Relaxed structures: YSc2In2N5

A uniaxial stress strained YSc2In2N5 along [11-20]. Positive strain is tensile. The atoms and the rest of the lattice relaxed, so that the only stress is the imposed one.

YSc2In2N5 (R3m), -0.75% uniaxial strain along [11-20], relaxed in PBEsol (VASP):
{"group": "Cm", "cell": {"a": 5.718, "b": 3.27, "c": 13.302, "beta": 98.38}, "sites": [["In", "2a", 0.1009, 0.5, 0.8022], ["In", "2a", 0.3973, 0, 0.1944], ["N", "2a", 0.004, 0.5, 0.5087], ["N", "2a", 0.0974, 0, 0.2957], ["N", "2a", 0.1967, 0.5, 0.0902], ["N", "2a", 0.3013, 0, 0.9045], ["N", "2a", 0.4005, 0.5, 0.6983], ["Sc", "2a", 0.2025, 0, 0.607], ["Sc", "2a", 0.4992, 0.5, 0.9983], ["Y", "2a", 0.3002, 0.5, 0.4007]]}

YSc2In2N5 (R3m), +0.75% uniaxial strain along [11-20], relaxed in PBEsol (VASP):
{"group": "Cm", "cell": {"a": 5.694, "b": 3.319, "c": 13.25, "beta": 98.08}, "sites": [["In", "2a", 0.101, 0.5, 0.8056], ["In", "2a", 0.3995, 0, 0.1977], ["N", "2a", 0.1017, 0, 0.3017], ["N", "2a", 0.1983, 0.5, 0.0955], ["N", "2a", 0.3033, 0, 0.9099], ["N", "2a", 0.4002, 0.5, 0.7043], ["N", "2a", 0.4983, 0, 0.4914], ["Sc", "2a", 0.0003, 0, 0.0017], ["Sc", "2a", 0.2979, 0.5, 0.3929], ["Y", "2a", 0.1997, 0, 0.5993]]}

YSc2In2N5 (R3m), +1.5% uniaxial strain along [11-20], relaxed in PBEsol (VASP):
{"group": "Cm", "cell": {"a": 5.683, "b": 3.344, "c": 13.226, "beta": 97.91}, "sites": [["In", "2a", 0.1001, 0.5, 0.8056], ["In", "2a", 0.3997, 0, 0.1977], ["N", "2a", 0.1029, 0, 0.3018], ["N", "2a", 0.1981, 0.5, 0.0955], ["N", "2a", 0.3033, 0, 0.9099], ["N", "2a", 0.3989, 0.5, 0.7043], ["N", "2a", 0.4994, 0, 0.4915], ["Sc", "2a", 0.2981, 0.5, 0.3928], ["Sc", "2a", 0.5, 0.5, 0.0016], ["Y", "2a", 0.1995, 0, 0.5993]]}

YSc2In2N5 (R3m), +1.5% uniaxial strain along [11-20], other dimensions held, relaxed in PBEsol (VASP):
{"group": "Cm", "cell": {"a": 5.706, "b": 3.344, "c": 13.276, "beta": 98.24}, "sites": [["In", "2a", 0.1008, 0.5, 0.8055], ["In", "2a", 0.3994, 0, 0.1977], ["N", "2a", 0.1017, 0, 0.3018], ["N", "2a", 0.1984, 0.5, 0.0955], ["N", "2a", 0.3029, 0, 0.9099], ["N", "2a", 0.4002, 0.5, 0.7042], ["N", "2a", 0.4988, 0, 0.4916], ["Sc", "2a", 0.0001, 0, 0.0016], ["Sc", "2a", 0.2976, 0.5, 0.3929], ["Y", "2a", 0.2, 0, 0.5993]]}
